Relaxed structures from a DFT study of B on O's site in La2O3 (P-3m1)

They can include metastable forms and reference structures, such as a clean host or a free molecule. Learned potentials proposed many of the starting structures, and made any amorphous part.

A periodic cell (BLa24O35, charge -2, net moment 1 μB), relaxed in DD-RSH-CAM:
60
Lattice="7.8705 0 -6.1266 -3.9353 6.8161 -6.1266 3.9353 6.8161 6.1266" pbc="T T T"
O 1.966 5.678 -8.21
O 5.911 5.675 -8.207
O 3.942 9.094 -8.209
La 3.933 4.518 -7.606
La 1.952 7.969 -7.606
La 5.932 7.959 -7.606
O 1.971 3.408 -6.128
O 5.847 3.419 -6.099
B -3.931 6.815 -6.127
O 3.938 6.815 -6.054
O 0.048 6.861 -6.098
O 1.973 10.223 -6.127
O 5.924 10.169 -6.097
La 3.96 2.268 -4.592
La 7.86 2.254 -4.569
La -1.969 5.699 -4.567
La 1.975 5.697 -4.619
La 5.891 5.671 -4.619
La -0.006 9.072 -4.591
La 3.952 9.078 -4.619
La 7.865 9.104 -4.592
La 5.929 12.487 -4.569
O 3.925 4.544 -3.95
O 0.048 4.558 -3.966
O 7.842 4.572 -3.969
O 5.912 7.937 -3.952
O 3.929 11.316 -3.965
O 1.98 7.964 -3.948
O 5.863 1.142 -3.835
O -1.931 7.985 -3.835
O 7.891 11.314 -3.834
O -0.012 2.317 -2.294
O 9.81 5.646 -2.294
O 2.017 12.489 -2.293
O 3.95 2.316 -2.163
O 1.966 5.694 -2.177
O 5.899 5.667 -2.179
O 0.037 9.059 -2.159
O 3.954 9.087 -2.178
O 7.831 9.073 -2.162
La 1.95 1.144 -1.559
La 9.848 7.932 -1.561
La 0.02 11.377 -1.56
La 0.014 4.526 -1.536
La 3.926 4.553 -1.51
La 7.886 4.559 -1.537
La 5.904 7.935 -1.509
La 1.987 7.959 -1.508
La 3.92 11.362 -1.535
O 3.939 6.817 -0.074
O 1.955 3.462 -0.032
O 0.005 6.816 -0.001
O 7.831 6.771 -0.028
O 2.032 10.21 -0.029
La 1.947 5.672 1.478
La 5.927 5.663 1.478
La 3.945 9.114 1.478
O 3.937 4.537 2.08
O 1.967 7.956 2.08
O 5.913 7.953 2.082

A periodic cell (BLa24O35, charge -3), relaxed in DD-RSH-CAM:
60
Lattice="7.8705 0 -6.1266 -3.9353 6.8161 -6.1266 3.9353 6.8161 6.1266" pbc="T T T"
O 1.981 5.679 -8.198
O 5.903 5.687 -8.195
O 3.936 9.082 -8.199
La 3.94 4.502 -7.605
La 1.936 7.971 -7.606
La 5.941 7.973 -7.606
O 1.969 3.407 -6.128
O 5.826 3.433 -6.096
B -3.931 6.815 -6.127
O 0.072 6.875 -6.096
O 5.921 10.142 -6.096
O 1.974 10.222 -6.127
O 3.939 6.815 -6.035
La 7.855 2.21 -4.574
La 3.947 2.272 -4.583
La -2.006 5.726 -4.573
La 1.968 5.709 -4.621
La 5.883 5.659 -4.622
La 0.004 9.081 -4.58
La 3.966 9.076 -4.621
La 7.868 9.092 -4.582
La 5.969 12.507 -4.574
O 3.911 4.548 -3.95
O 0.065 4.566 -3.966
O 7.827 4.582 -3.969
O 5.916 7.923 -3.951
O 3.928 11.296 -3.965
O 1.99 7.973 -3.946
O 5.823 1.151 -3.823
O -1.903 8.012 -3.823
O 7.901 11.276 -3.822
O -0.022 2.354 -2.306
O 9.783 5.62 -2.305
O 2.055 12.481 -2.305
O 3.952 2.335 -2.163
O 1.964 5.707 -2.179
O 5.888 5.658 -2.18
O 0.052 9.05 -2.159
O 3.967 9.082 -2.18
O 7.814 9.064 -2.161
La 1.91 1.126 -1.554
La 9.885 7.906 -1.555
La 0.024 11.421 -1.555
La 0.011 4.539 -1.545
La 7.876 4.55 -1.548
La 3.912 4.554 -1.507
La 5.91 7.922 -1.507
La 1.995 7.971 -1.505
La 3.932 11.358 -1.545
O 3.938 6.817 -0.094
O 1.957 3.49 -0.033
O 0.005 6.816 -0.001
O 7.807 6.76 -0.03
O 2.053 10.195 -0.032
La 1.938 5.66 1.478
La 5.944 5.66 1.478
La 3.939 9.129 1.477
O 3.944 4.55 2.07
O 1.975 7.945 2.069
O 5.898 7.952 2.07

A periodic cell (BLa24O35, net moment 1 μB), relaxed in DD-RSH-CAM:
60
Lattice="7.8705 0 -6.1266 -3.9353 6.8161 -6.1266 3.9353 6.8161 6.1266" pbc="T T T"
O 2.018 5.707 -8.262
O 5.93 5.78 -8.334
O 4.041 9.08 -8.32
La 3.967 4.544 -7.584
La 1.988 7.986 -7.62
La 5.885 7.944 -7.373
O 2.017 3.438 -6.133
O 0.214 6.819 -6.111
O 3.99 6.849 -6.055
O 7.833 6.917 -6.11
O 5.943 10.116 -6.092
O 5.936 3.528 -6.044
O 1.967 10.128 -6.023
B -3.742 6.953 -5.921
O -2.571 7.59 -5.194
La 0.057 9.084 -4.729
La 7.705 2.449 -4.593
La -1.968 5.422 -4.597
La 1.969 5.708 -4.612
La 3.909 2.302 -4.547
La 5.883 5.7 -4.496
La 3.928 9.094 -4.516
La 7.856 9.061 -4.508
La 5.946 12.535 -4.541
O 0.076 4.483 -3.98
O 3.931 4.562 -3.897
O 7.871 4.691 -3.851
O 1.961 7.992 -3.918
O 3.98 11.338 -3.92
O 5.82 1.208 -3.84
O 5.883 7.946 -3.846
O 7.865 11.271 -3.802
O -0.197 8.945 -2.384
O 0.021 2.306 -2.229
O 1.943 5.739 -2.181
O 2.028 12.461 -2.221
O 3.914 2.324 -2.081
O 5.9 5.669 -2.051
O 9.916 5.654 -2.123
O 3.91 9.104 -2.088
O 7.867 9.075 -2.062
La 0.043 11.275 -1.571
La 1.963 1.119 -1.524
La 0.025 4.558 -1.539
La 3.881 4.601 -1.478
La 7.938 4.577 -1.471
La 9.86 7.941 -1.511
La 1.895 7.975 -1.515
La 4.008 11.394 -1.512
La 5.898 7.96 -1.436
O 1.93 3.633 0.022
O 7.91 6.737 0.022
O 3.88 6.822 0.022
O 1.839 10.158 0.017
La 5.961 5.646 1.525
La 2.011 5.681 1.537
La 3.949 9.03 1.52
O 3.987 4.502 2.119
O 5.923 7.929 2.123
O 1.975 7.948 2.193

A periodic cell (BLa24O35, charge +4, net moment 1 μB), relaxed in HSE06:
60
Lattice="7.8705 0 -6.1266 -3.9353 6.8161 -6.1266 3.9353 6.8161 6.1266" pbc="T T T"
O 1.947 5.664 -8.407
O 5.999 5.7 -8.318
O 3.925 9.15 -8.336
La 3.963 4.694 -7.728
La 2.061 7.897 -7.734
La 5.855 7.945 -7.716
O 5.838 3.508 -6.29
O 0.045 6.759 -6.274
O 3.925 6.815 -6.325
O 6.008 10.149 -6.298
La 1.95 5.59 -4.681
La 5.946 5.666 -4.676
La 0.008 9.111 -4.664
La 3.909 9.055 -4.728
La 5.86 12.424 -4.663
La 3.89 2.264 -4.633
La 7.926 2.418 -4.603
La -1.791 5.603 -4.561
La 7.867 9.094 -4.649
O 5.99 1.107 -4.221
O 3.945 4.533 -4.103
O -2.013 7.946 -4.115
O 1.96 7.91 -4.147
O 5.898 7.914 -4.143
O 3.884 11.378 -4.064
O 7.931 11.438 -4.112
O 0.033 4.269 -3.803
O 8.066 4.669 -3.844
O 4.122 2.303 -2.296
O 1.988 5.639 -2.299
O 5.917 5.667 -2.293
O 0.002 8.894 -2.32
O 3.901 9.072 -2.346
O 7.612 9.275 -2.318
La 1.989 7.869 -1.684
La 5.814 7.94 -1.673
La 3.972 4.55 -1.64
La 4.009 11.283 -1.626
La 2.329 1.176 -1.472
La 7.776 4.536 -1.476
La 0.067 4.6 -1.474
La 0.091 11.003 -1.484
La 9.404 8.256 -1.422
O 10.514 6.181 -0.976
O -0.048 1.441 -0.904
O 1.002 13.02 -0.47
O 7.667 6.958 -0.158
O 2.108 3.497 -0.109
O 5.949 3.565 -0.098
O 0.175 6.65 -0.072
O 1.996 10.046 -0.132
O 3.915 6.817 -0.028
O 5.683 10.188 -0.027
La 2.044 5.77 1.349
La 3.928 9.008 1.294
La 5.858 5.698 1.418
O 3.916 4.589 2.3
O 5.833 7.952 2.323
O 1.977 7.953 2.362
B 3.805 6.89 5.364
